Crystal record: MoTeBr (F-43m)

This crystal was derived from MoSBr (F-43m) by replacing S by Te.

How was it computed?
The geometry is from PBE (VASP, 520 eV cutoff) under symmetry constraints. Single-point runs followed with the hybrid HSE06@PBE (GPAW). Values from the machine-learned potential SevenNet-l3i5 follow a separate relaxation.

Computing times, on virtual CPUs of a shared server
Method | k-points | One run
PBE (VASP) | 4×4×4 | not given
GLLB-SC (GPAW) | 4×4×4 | 2.7 min on 2 CPUs
HSE06@PBE (GPAW) | 2×2×2 | 1.8 min on 2 CPUs
SevenNet-l3i5 | n/a | under 1 s on 1 CPU
One run is the wall time to compute the 12-atom cell from scratch, at fixed geometry with those k-points, plus any analysis of its bands, orbitals and charges, which differs between methods.

Spin-orbit coupling is left out of the properties listed below, though the crystal holds Te. The formation energy's elemental references include the Br2 molecule.

What does the calculation predict?
Property | Method and value
Band gap (eV) | PBE gives 0.41, HSE06@PBE gives 1.21
Formation energy (eV/atom) | PBE gives −0.334, SevenNet-l3i5 gives −0.406
Volume per atom (Å³) | PBE gives 25.74, SevenNet-l3i5 gives 26.08
Bulk modulus (GPa) | SevenNet-l3i5 gives 44
Harmonic-mean electron mass (m_e) | PBE gives 0.866
Harmonic-mean hole mass (m_e) | PBE gives 3.61

In PBE the gap is nearly direct; the valence edge is mainly Mo d; the conduction edge is mainly Mo d.

What is known of its stability?
At 0 K, SevenNet-l3i5 finds no imaginary vibration at the zone centre.

Where are the atoms?
The crystal is cubic (F-43m). Its primitive cell in fractional coordinates:
a, b, c = 7.588, 7.588, 7.588 Å; α, β, γ = 60°, 60°, 60°
Te 0.3612 0.9164 0.3612
Te 0.3612 0.3612 0.9164
Te 0.3612 0.3612 0.3612
Te 0.9164 0.3612 0.3612
Br 0.8641 0.8641 0.4077
Br 0.8641 0.4077 0.8641
Br 0.4077 0.8641 0.8641
Br 0.8641 0.8641 0.8641
Mo 0.6001 0.6001 0.1996
Mo 0.1996 0.6001 0.6001
Mo 0.6001 0.1996 0.6001
Mo 0.6001 0.6001 0.6001